Relaxed structures: Ir3Zn7

In Ir3Zn7, one Zn atom in 21 (site 4 of 4) was replaced by Al, Ni or Hg. All runs used one cell of 30 atoms, in which the atoms and the lattice relaxed.

Ir3Zn7 (P-1), relaxed in r2SCAN:
{"group": "P-1", "cell": {"a": 3.85, "b": 5.287, "c": 7.105, "alpha": 78.72, "beta": 74.28, "gamma": 89.94}, "sites": [["Ir", "1a", 0, 0, 0], ["Ir", "2i", 0.1903, 0.6095, 0.619], ["Zn", "1c", 0, 0.5, 0], ["Zn", "2i", 0.2039, 0.1157, 0.5928], ["Zn", "2i", 0.3923, 0.6964, 0.2151], ["Zn", "2i", 0.4019, 0.1925, 0.1963]]}

Ir3Zn7 (P-1), relaxed in PBEsol:
{"group": "P-1", "cell": {"a": 3.827, "b": 5.272, "c": 7.074, "alpha": 78.96, "beta": 74.31, "gamma": 89.94}, "sites": [["Ir", "1a", 0, 0, 0], ["Ir", "2i", 0.1908, 0.6084, 0.6179], ["Zn", "1c", 0, 0.5, 0], ["Zn", "2i", 0.2037, 0.1144, 0.5932], ["Zn", "2i", 0.393, 0.6973, 0.2137], ["Zn", "2i", 0.4018, 0.1934, 0.1965]]}

Ir3Zn7 (P-1), relaxed in r2SCAN+rVV10:
{"group": "P-1", "cell": {"a": 3.834, "b": 5.268, "c": 7.076, "alpha": 78.73, "beta": 74.28, "gamma": 89.95}, "sites": [["Ir", "1a", 0, 0, 0], ["Ir", "2i", 0.1905, 0.6092, 0.6185], ["Zn", "1c", 0, 0.5, 0], ["Zn", "2i", 0.2038, 0.115, 0.593], ["Zn", "2i", 0.3928, 0.6968, 0.2142], ["Zn", "2i", 0.4018, 0.1927, 0.1964]]}

Ir3Zn7 (P-1), relaxed in HSE06:
{"group": "P-1", "cell": {"a": 3.885, "b": 5.305, "c": 7.147, "alpha": 101.54, "beta": 105.77, "gamma": 90.05}, "sites": [["Ir", "1a", 0, 0, 0], ["Ir", "2i", 0.1901, 0.6092, 0.38], ["Zn", "1c", 0, 0.5, 0], ["Zn", "2i", 0.2039, 0.1175, 0.4083], ["Zn", "2i", 0.3913, 0.6947, 0.7821], ["Zn", "2i", 0.402, 0.1918, 0.8041]]}

Al substituting for Zn (site 4 of 4) in Ir3Zn7 (P-1), 1 in 21, relaxed in r2SCAN:
30
Lattice="0.9722 -3.8522 -5.2076 -6.821 1.928 -0.0157 0.9669 7.6973 -5.2034" pbc="T T T"
Ir 1.85 3.895 -10.321
Zn -3.701 3.847 -8.831
Ir -0.973 3.874 -8.455
Zn 1.444 -0.002 -7.757
Zn -5.345 5.766 -7.744
Ir -2.863 1.934 -7.271
Ir -2.834 5.758 -7.264
Zn -0.209 1.922 -6.801
Zn -0.193 5.771 -6.759
Zn -4.339 0.011 -6.209
Zn -4.328 3.832 -6.202
Zn -4.332 7.708 -6.205
Zn -1.714 0.009 -5.874
Zn -1.682 3.84 -5.85
Zn -1.716 7.697 -5.882
Ir -5.834 5.774 -5.179
Ir 0.894 -0.036 -5.133
Zn -3.235 -1.927 -4.658
Zn -3.19 1.921 -4.638
Zn -3.171 5.777 -4.632
Al -0.578 -1.922 -4.21
Zn -0.545 1.941 -4.208
Zn -0.541 5.753 -4.194
Zn -4.654 0.004 -3.605
Zn -4.682 3.853 -3.625
Ir -1.95 -0.039 -3.256
Ir -2.005 3.848 -3.221
Zn -6.328 1.933 -2.529
Ir -3.829 1.933 -2.068
Zn -1.189 1.92 -1.629

Al substituting for Zn (site 4 of 4) in Ir3Zn7 (P-1), 1 in 21, relaxed in PBEsol:
30
Lattice="0.9688 -3.8327 -5.1907 -6.797 1.9182 -0.0155 0.9635 7.6577 -5.186" pbc="T T T"
Ir 1.852 3.873 -10.298
Zn -3.699 3.827 -8.811
Ir -0.983 3.851 -8.413
Zn 1.441 -0.003 -7.739
Zn -5.326 5.732 -7.726
Ir -2.846 1.925 -7.252
Ir -2.821 5.728 -7.243
Zn -0.199 1.912 -6.772
Zn -0.186 5.74 -6.731
Zn -4.319 0.011 -6.194
Zn -4.309 3.812 -6.187
Zn -4.317 7.667 -6.192
Zn -1.706 0.011 -5.842
Zn -1.675 3.82 -5.82
Zn -1.71 7.655 -5.849
Ir -5.815 5.741 -5.167
Ir 0.901 -0.031 -5.127
Zn -3.225 -1.918 -4.643
Zn -3.18 1.912 -4.626
Zn -3.163 5.747 -4.621
Al -0.577 -1.911 -4.191
Zn -0.548 1.928 -4.191
Zn -0.543 5.724 -4.176
Zn -4.645 0.005 -3.601
Zn -4.673 3.832 -3.619
Ir -1.958 -0.036 -3.229
Ir -2.007 3.828 -3.199
Zn -6.304 1.926 -2.531
Ir -3.807 1.923 -2.059
Zn -1.174 1.911 -1.618

Al substituting for Zn (site 4 of 4) in Ir3Zn7 (P-1), 1 in 21, relaxed in r2SCAN+rVV10:
30
Lattice="0.9719 -3.8378 -5.1892 -6.795 1.9206 -0.0109 0.9673 7.6691 -5.1852" pbc="T T T"
Ir 1.856 3.877 -10.289
Zn -3.687 3.834 -8.8
Ir -0.97 3.859 -8.419
Zn 1.444 -0.002 -7.731
Zn -5.319 5.743 -7.714
Ir -2.844 1.927 -7.246
Ir -2.817 5.737 -7.236
Zn -0.198 1.915 -6.772
Zn -0.182 5.75 -6.732
Zn -4.316 0.011 -6.185
Zn -4.305 3.818 -6.178
Zn -4.311 7.679 -6.181
Zn -1.704 7.668 -5.853
Zn -1.702 0.009 -5.847
Zn -1.67 3.826 -5.824
Ir -5.81 5.751 -5.156
Ir 0.899 -0.033 -5.118
Zn -3.22 -1.92 -4.641
Zn -3.176 1.914 -4.623
Zn -3.158 5.756 -4.617
Al -0.573 -1.914 -4.193
Zn -0.543 1.932 -4.191
Zn -0.538 5.732 -4.177
Zn -4.639 0.004 -3.592
Zn -4.667 3.837 -3.611
Ir -1.948 -0.037 -3.238
Ir -1.998 3.834 -3.206
Zn -6.302 1.926 -2.518
Ir -3.809 1.925 -2.058
Zn -1.176 1.914 -1.619

Al substituting for Zn (site 4 of 4) in Ir3Zn7 (P-1), 1 in 21, relaxed in HSE06:
30
Lattice="0.9644 -3.8793 -5.2315 -6.8493 1.9421 -0.0315 0.9586 7.7524 -5.2281" pbc="T T T"
Ir 1.814 3.942 -10.357
Zn -3.722 3.875 -8.873
Ir -0.99 3.913 -8.508
Zn 1.431 -0.004 -7.792
Zn -5.388 5.808 -7.791
Ir -2.895 1.951 -7.315
Ir -2.869 5.797 -7.31
Zn -0.248 1.937 -6.851
Zn -0.229 5.813 -6.799
Zn -4.372 0.01 -6.245
Zn -4.369 3.855 -6.235
Zn -4.371 7.769 -6.239
Zn -1.739 0.007 -5.923
Zn -1.706 3.869 -5.895
Zn -1.744 7.753 -5.932
Ir -5.859 5.821 -5.217
Ir 0.87 -0.058 -5.147
Zn -3.255 -1.938 -4.686
Zn -3.202 1.934 -4.661
Zn -3.186 5.818 -4.655
Al -0.591 -1.937 -4.231
Zn -0.545 1.953 -4.238
Zn -0.547 5.798 -4.22
Zn -4.663 0.002 -3.623
Zn -4.69 3.882 -3.642
Ir -1.947 -0.049 -3.286
Ir -2.011 3.875 -3.246
Zn -6.358 1.949 -2.55
Ir -3.85 1.944 -2.094
Zn -1.219 1.933 -1.651

Ni substituting for Zn (site 4 of 4) in Ir3Zn7 (P-1), 1 in 21, relaxed in r2SCAN:
30
Lattice="1.0957 -3.8729 -5.1489 -6.8152 1.9357 0.1496 1.0958 7.7413 -5.1455" pbc="T T T"
Zn -3.482 3.872 -8.619
Ir -0.871 3.823 -8.174
Zn 1.628 3.939 -7.835
Ir -2.709 1.919 -7.012
Ir -2.701 5.824 -7.038
Zn -0.012 5.814 -6.771
Zn -0.025 1.933 -6.674
Zn -4.169 -0.013 -6.03
Zn -4.168 3.91 -6.05
Zn -4.146 7.714 -6.025
Zn -1.52 -0.051 -5.596
Zn -1.561 3.881 -5.646
Zn -1.495 7.776 -5.597
Ir 1.087 3.876 -5.202
Ir -5.668 1.976 -5.083
Zn -2.987 -1.936 -4.406
Zn -3.09 1.947 -4.424
Zn -3.081 5.794 -4.43
Zn -0.453 5.814 -4.16
Ni -0.455 -1.941 -4.126
Zn -0.473 1.928 -4.116
Zn -4.681 0.001 -3.506
Zn -4.596 3.866 -3.47
Ir -2.006 0.051 -3.024
Ir -1.943 3.864 -3.015
Zn 0.504 -0.075 -2.691
Zn 0.56 3.873 -2.636
Ir -3.839 1.923 -1.877
Zn -1.118 1.926 -1.443
Ir -6.713 1.9 0.076

Ni substituting for Zn (site 4 of 4) in Ir3Zn7 (P-1), 1 in 21, relaxed in PBEsol:
30
Lattice="1.0799 -3.8486 -5.1376 -6.7893 1.9239 0.1336 1.0796 7.6938 -5.135" pbc="T T T"
Zn -3.498 3.848 -8.615
Ir -0.894 3.803 -8.163
Zn 1.604 3.912 -7.808
Ir -2.704 1.907 -7.018
Ir -2.694 5.788 -7.043
Zn -0.02 5.778 -6.75
Zn -0.033 1.923 -6.66
Zn -4.164 3.884 -6.053
Zn -4.167 -0.013 -6.033
Zn -4.141 7.669 -6.027
Zn -1.528 -0.049 -5.59
Zn -1.566 3.857 -5.637
Zn -1.503 7.727 -5.59
Ir 1.072 3.852 -5.184
Ir -5.664 1.963 -5.078
Zn -2.992 -1.924 -4.419
Zn -3.088 1.934 -4.436
Zn -3.08 5.76 -4.441
Ni -0.465 -1.928 -4.117
Zn -0.481 1.918 -4.105
Zn -0.462 5.777 -4.147
Zn -4.676 0.002 -3.512
Zn -4.596 3.843 -3.48
Ir -2.011 0.048 -3.024
Ir -1.951 3.842 -3.016
Zn 0.497 -0.07 -2.675
Zn 0.55 3.849 -2.623
Ir -3.815 1.913 -1.895
Zn -1.111 1.915 -1.444
Ir -6.696 1.888 0.067

Ni substituting for Zn (site 4 of 4) in Ir3Zn7 (P-1), 1 in 21, relaxed in r2SCAN+rVV10:
30
Lattice="1.0926 -3.8574 -5.1306 -6.7884 1.9281 0.1506 1.0926 7.7108 -5.1275" pbc="T T T"
Zn -3.472 3.855 -8.588
Ir -0.869 3.81 -8.143
Zn 1.625 3.921 -7.805
Ir -2.693 1.91 -6.989
Ir -2.683 5.801 -7.015
Zn -0.005 5.791 -6.743
Zn -0.019 1.927 -6.65
Zn -4.151 -0.013 -6.007
Zn -4.148 3.894 -6.028
Zn -4.126 7.685 -6.004
Zn -1.513 -0.05 -5.573
Zn -1.553 3.865 -5.621
Zn -1.489 7.745 -5.574
Ir 1.086 3.86 -5.184
Ir -5.646 1.968 -5.062
Zn -2.978 -1.928 -4.395
Zn -3.076 1.94 -4.411
Zn -3.068 5.772 -4.418
Ni -0.452 -1.934 -4.111
Zn -0.471 1.921 -4.101
Zn -0.452 5.791 -4.144
Zn -4.665 0.002 -3.492
Zn -4.584 3.852 -3.459
Ir -2 0.049 -3.012
Ir -1.939 3.849 -3.002
Zn 0.503 -0.073 -2.679
Zn 0.558 3.857 -2.626
Ir -3.819 1.918 -1.872
Zn -1.11 1.918 -1.439
Ir -6.69 1.891 0.078

Ni substituting for Zn (site 4 of 4) in Ir3Zn7 (P-1), 1 in 21, relaxed in HSE06:
30
Lattice="1.1191 -3.9109 -5.1614 -6.8476 1.954 0.1745 1.1194 7.8138 -5.1553" pbc="T T T"
Zn -3.449 3.909 -8.62
Ir -0.844 3.854 -8.165
Zn 1.659 3.977 -7.87
Ir -2.705 1.939 -7.012
Ir -2.709 5.876 -7.038
Zn -0.011 5.869 -6.793
Zn -0.016 1.947 -6.687
Zn -4.163 -0.019 -6.027
Zn -4.173 3.948 -6.045
Zn -4.146 7.787 -6.022
Zn -1.51 -0.058 -5.594
Zn -1.56 3.919 -5.65
Zn -1.49 7.852 -5.593
Ir 1.104 3.914 -5.225
Ir -5.668 1.995 -5.083
Zn -2.972 -1.952 -4.381
Zn -3.086 1.962 -4.406
Zn -3.075 5.85 -4.411
Zn -0.439 5.871 -4.168
Ni -0.436 -1.961 -4.134
Zn -0.461 1.944 -4.122
Zn -4.675 -0.001 -3.499
Zn -4.584 3.901 -3.455
Ir -1.999 0.058 -3.003
Ir -1.934 3.896 -2.993
Zn 0.516 -0.079 -2.712
Zn -6.27 5.862 -2.476
Ir -3.86 1.937 -1.864
Zn -1.125 1.944 -1.435
Ir -6.735 1.917 0.088

Hg substituting for Zn (site 4 of 4) in Ir3Zn7 (P-1), 1 in 21, relaxed in r2SCAN:
30
Lattice="1.0693 -3.891 -5.2001 -6.8783 1.9435 0.1037 1.0715 7.7771 -5.196" pbc="T T T"
Zn -3.591 3.868 -8.754
Ir -0.956 3.822 -8.269
Zn 1.603 3.817 -7.822
Ir -2.787 5.817 -7.159
Ir -2.8 1.951 -7.132
Zn -0.079 1.936 -6.745
Zn -0.122 5.813 -6.731
Zn -4.251 7.735 -6.152
Zn -4.258 0.004 -6.111
Zn -4.233 3.916 -6.119
Zn -1.625 0.04 -5.745
Zn -1.618 3.884 -5.723
Zn -1.628 7.735 -5.737
Ir -5.711 2.01 -5.17
Ir 1.053 3.885 -5.22
Zn -3.164 -1.959 -4.5
Zn -3.124 1.964 -4.493
Zn -3.152 5.827 -4.518
Hg -0.445 -1.954 -4.185
Zn -0.49 1.943 -4.193
Zn -0.498 5.837 -4.178
Zn -4.595 0.012 -3.532
Zn -4.638 3.899 -3.529
Ir -2.005 0.049 -3.068
Ir -1.984 3.91 -3.103
Zn 0.537 3.893 -2.648
Zn -6.321 2.011 -2.545
Ir -3.849 1.951 -1.907
Zn -1.137 1.972 -1.612
Ir -6.799 1.859 0.013

Hg substituting for Zn (site 4 of 4) in Ir3Zn7 (P-1), 1 in 21, relaxed in PBEsol:
30
Lattice="1.0485 -3.8629 -5.1904 -6.8482 1.9295 0.0822 1.0507 7.7212 -5.1864" pbc="T T T"
Zn -3.609 3.84 -8.758
Ir -0.984 3.795 -8.26
Zn 1.573 3.793 -7.803
Ir -2.783 5.775 -7.168
Ir -2.801 1.934 -7.14
Zn -0.093 1.922 -6.733
Zn -0.13 5.773 -6.72
Zn -4.248 7.679 -6.162
Zn -4.257 0.003 -6.12
Zn -4.231 3.888 -6.129
Zn -1.633 0.037 -5.738
Zn -1.627 3.857 -5.718
Zn -1.635 7.68 -5.73
Ir -5.709 1.997 -5.173
Ir 1.033 3.858 -5.205
Ir -5.722 9.571 -5.186
Zn -3.163 -1.944 -4.516
Zn -3.127 1.95 -4.508
Zn -3.152 5.784 -4.533
Hg -0.463 -1.939 -4.178
Zn -0.503 1.93 -4.183
Zn -0.509 5.795 -4.17
Zn -4.601 0.01 -3.549
Zn -4.639 3.871 -3.543
Ir -2.016 0.049 -3.07
Ir -1.992 3.88 -3.103
Zn -6.305 1.992 -2.554
Zn 0.525 3.866 -2.636
Ir -3.829 1.936 -1.928
Zn -1.128 1.956 -1.605

Hg substituting for Zn (site 4 of 4) in Ir3Zn7 (P-1), 1 in 21, relaxed in r2SCAN+rVV10:
30
Lattice="1.0638 -3.8731 -5.1824 -6.8487 1.9346 0.1021 1.0659 7.7418 -5.1788" pbc="T T T"
Zn -3.582 3.851 -8.728
Ir -0.957 3.806 -8.241
Zn 1.596 3.8 -7.797
Ir -2.785 1.941 -7.11
Ir -2.771 5.791 -7.138
Zn -0.076 1.928 -6.722
Zn -0.116 5.787 -6.708
Zn -4.239 0.004 -6.092
Zn -4.215 3.898 -6.101
Zn -4.232 7.701 -6.135
Zn -1.617 0.039 -5.721
Zn -1.612 3.867 -5.7
Zn -1.621 7.7 -5.713
Ir -5.692 2.001 -5.154
Ir 1.05 3.868 -5.204
Zn -3.152 -1.949 -4.49
Zn -3.113 1.955 -4.483
Zn -3.14 5.8 -4.508
Hg -0.447 -1.945 -4.169
Zn -0.49 1.935 -4.177
Zn -0.498 5.81 -4.164
Zn -4.584 0.011 -3.525
Zn -4.625 3.881 -3.52
Ir -2.001 0.05 -3.056
Ir -1.981 3.891 -3.091
Zn 0.534 3.875 -2.639
Zn -6.294 2.002 -2.537
Ir -3.827 1.942 -1.904
Zn -1.124 1.963 -1.602
Ir -6.773 1.853 0.013

Hg substituting for Zn (site 4 of 4) in Ir3Zn7 (P-1), 1 in 21, relaxed in HSE06:
30
Lattice="1.0771 -3.9187 -5.2203 -6.909 1.9579 0.1077 1.0782 7.832 -5.2161" pbc="T T T"
Zn -3.583 3.898 -8.774
Ir -0.946 3.856 -8.297
Zn 1.615 3.857 -7.854
Ir -2.809 1.962 -7.159
Ir -2.802 5.86 -7.18
Zn -0.09 1.95 -6.78
Zn -0.128 5.859 -6.771
Zn -4.271 7.792 -6.165
Zn -4.279 0.004 -6.13
Zn -4.255 3.941 -6.138
Zn -1.633 0.033 -5.775
Zn -1.627 3.912 -5.753
Zn -1.635 7.797 -5.767
Ir -5.737 2.023 -5.185
Ir 1.06 3.916 -5.242
Zn -3.167 -1.973 -4.506
Zn -3.134 1.977 -4.501
Zn -3.156 5.87 -4.521
Hg -0.444 -1.968 -4.211
Zn -0.486 1.957 -4.211
Zn -0.495 5.879 -4.198
Zn -4.606 0.01 -3.532
Zn -4.642 3.925 -3.534
Ir -2.01 0.045 -3.083
Ir -1.987 3.936 -3.112
Zn 0.542 3.921 -2.655
Zn -6.354 2.01 -2.549
Ir -3.874 1.964 -1.918
Zn -1.167 1.981 -1.624
Ir -6.824 1.878 0.022
